Relaxed structures: InGaAl2N4

One point defect at a time was put into InGaAl2N4: Ga vacancy; In-on-Ga antisite. The perfect cell has 40 atoms. Its lattice was held, and the atoms relaxed.

InGaAl2N4 (I-4), relaxed in r2SCAN+D3(BJ):
{"group": "I-4", "cell": {"a": 4.553, "c": 9.01}, "sites": [["Al", "2a", 0, 0, 0], ["Al", "2d", 0, 0.5, 0.75], ["Ga", "2b", 0, 0, 0.5], ["In", "2c", 0, 0.5, 0.25], ["N", "8g", 0.2198, 0.7327, 0.8824]]}

A neutral Ga vacancy in InGaAl2N4 (I-4), 40-atom cell, spin-polarized, relaxed in r2SCAN:
{"group": "I-4", "cell": {"a": 10.212, "c": 9.04}, "sites": [["Al", "2a", 0, 0, 0], ["Al", "2c", 0, 0.5, 0.25], ["Al", "8g", 0.1012, 0.306, 0.495], ["Al", "8g", 0.1034, 0.7967, 0.753], ["Ga", "8g", 0.1027, 0.2989, 0.9997], ["In", "2d", 0, 0.5, 0.75], ["In", "8g", 0.0953, 0.8035, 0.2543], ["N", "8g", 0.0417, 0.1827, 0.631], ["N", "8g", 0.0429, 0.6366, 0.381], ["N", "8g", 0.0551, 0.6623, 0.8851], ["N", "8g", 0.0643, 0.1405, 0.1175], ["N", "8g", 0.2404, 0.7587, 0.6203]]}

A neutral Ga vacancy in InGaAl2N4 (I-4), 40-atom cell, spin-polarized, relaxed in LDA:
{"group": "I-4", "cell": {"a": 10.115, "c": 8.98}, "sites": [["Al", "2a", 0, 0, 0], ["Al", "2c", 0, 0.5, 0.25], ["Al", "8g", 0.1008, 0.3053, 0.4952], ["Al", "8g", 0.103, 0.7967, 0.7529], ["Ga", "8g", 0.1029, 0.2989, 0.0002], ["In", "2d", 0, 0.5, 0.75], ["In", "8g", 0.0957, 0.8044, 0.2546], ["N", "8g", 0.0417, 0.1823, 0.631], ["N", "8g", 0.0437, 0.637, 0.3807], ["N", "8g", 0.0542, 0.6618, 0.8855], ["N", "8g", 0.0641, 0.1411, 0.1174], ["N", "8g", 0.2405, 0.758, 0.6201]]}

A neutral Ga vacancy in InGaAl2N4 (I-4), 40-atom cell, spin-polarized, relaxed in r2SCAN+D3(BJ):
{"group": "I-4", "cell": {"a": 10.181, "c": 9.01}, "sites": [["Al", "2b", 0, 0, 0.5], ["Al", "2d", 0, 0.5, 0.75], ["Al", "8g", 0.1013, 0.3059, 0.9948], ["Al", "8g", 0.1035, 0.7969, 0.2527], ["Ga", "8g", 0.1026, 0.2988, 0.4997], ["In", "2c", 0, 0.5, 0.25], ["In", "8g", 0.0952, 0.8038, 0.7548], ["N", "8g", 0.0412, 0.1818, 0.1299], ["N", "8g", 0.043, 0.6365, 0.8811], ["N", "8g", 0.0552, 0.6624, 0.3849], ["N", "8g", 0.0643, 0.1405, 0.6175], ["N", "8g", 0.2407, 0.7585, 0.1205]]}

A neutral In-on-Ga antisite in InGaAl2N4 (I-4), 40-atom cell, relaxed in r2SCAN:
{"group": "I-4", "cell": {"a": 10.212, "c": 9.04}, "sites": [["Al", "2a", 0, 0, 0], ["Al", "2c", 0, 0.5, 0.25], ["Al", "8g", 0.0995, 0.7973, 0.7535], ["Al", "8g", 0.0999, 0.3028, 0.5002], ["Ga", "8g", 0.1023, 0.3005, 0.0005], ["In", "2b", 0, 0, 0.5], ["In", "2d", 0, 0.5, 0.75], ["In", "8g", 0.1005, 0.7978, 0.2455], ["N", "8g", 0.0415, 0.6376, 0.381], ["N", "8g", 0.0416, 0.1705, 0.628], ["N", "8g", 0.0559, 0.6619, 0.8853], ["N", "8g", 0.0639, 0.1412, 0.117], ["N", "8g", 0.2352, 0.7609, 0.6167]]}

A neutral In-on-Ga antisite in InGaAl2N4 (I-4), 40-atom cell, relaxed in LDA:
{"group": "I-4", "cell": {"a": 10.115, "c": 8.98}, "sites": [["Al", "2a", 0, 0, 0], ["Al", "2c", 0, 0.5, 0.25], ["Al", "8g", 0.0997, 0.7973, 0.7535], ["Al", "8g", 0.0999, 0.3028, 0.5], ["Ga", "8g", 0.1023, 0.3005, 0.0004], ["In", "2b", 0, 0, 0.5], ["In", "2d", 0, 0.5, 0.75], ["In", "8g", 0.1004, 0.7978, 0.2455], ["N", "8g", 0.0418, 0.1699, 0.628], ["N", "8g", 0.0421, 0.6378, 0.3811], ["N", "8g", 0.0553, 0.6616, 0.8853], ["N", "8g", 0.0637, 0.1418, 0.1169], ["N", "8g", 0.2355, 0.7604, 0.6166]]}

A neutral In-on-Ga antisite in InGaAl2N4 (I-4), 40-atom cell, relaxed in r2SCAN+D3(BJ):
{"group": "I-4", "cell": {"a": 10.181, "c": 9.01}, "sites": [["Al", "2a", 0, 0, 0], ["Al", "2c", 0, 0.5, 0.25], ["Al", "8g", 0.0995, 0.7973, 0.7535], ["Al", "8g", 0.0999, 0.3028, 0.5001], ["Ga", "8g", 0.1023, 0.3006, 0.0005], ["In", "2b", 0, 0, 0.5], ["In", "2d", 0, 0.5, 0.75], ["In", "8g", 0.1005, 0.7978, 0.2454], ["N", "8g", 0.0415, 0.6376, 0.381], ["N", "8g", 0.0416, 0.1705, 0.6281], ["N", "8g", 0.0558, 0.6619, 0.8854], ["N", "8g", 0.064, 0.1412, 0.1169], ["N", "8g", 0.2352, 0.761, 0.6166]]}
